Relaxed structures: SiGe5N8

In SiGe5N8, every N atom was replaced by P, As or Sb. Each began in the structure of SiGe5N8, and the atoms and the lattice relaxed within its symmetry.

SiGe5Sb8 (Pm), unstable to distortion according to a learned potential, relaxed in LDA (CP2K):
{"group": "Pm", "cell": {"a": 10.652, "b": 3.995, "c": 10.953, "beta": 118.79}, "sites": [["Ge", "1a", 0.1791, 0, 0.3694], ["Ge", "1a", 0.2164, 0, 0.7806], ["Ge", "1a", 0.822, 0, 0.9719], ["Ge", "1b", 0.7714, 0.5, 0.2165], ["Ge", "1b", 0.8058, 0.5, 0.6256], ["Sb", "1a", 0.3728, 0, 0.6455], ["Sb", "1a", 0.4158, 0, 0.0488], ["Sb", "1a", 0.6944, 0, 0.6926], ["Sb", "1a", 0.9295, 0, 0.3688], ["Sb", "1b", 0.061, 0.5, 0.6316], ["Sb", "1b", 0.1227, 0.5, 0.1901], ["Sb", "1b", 0.6217, 0.5, 0.3516], ["Sb", "1b", 0.6345, 0.5, 0.9434], ["Si", "1b", 0.3528, 0.5, 0.1636]]}
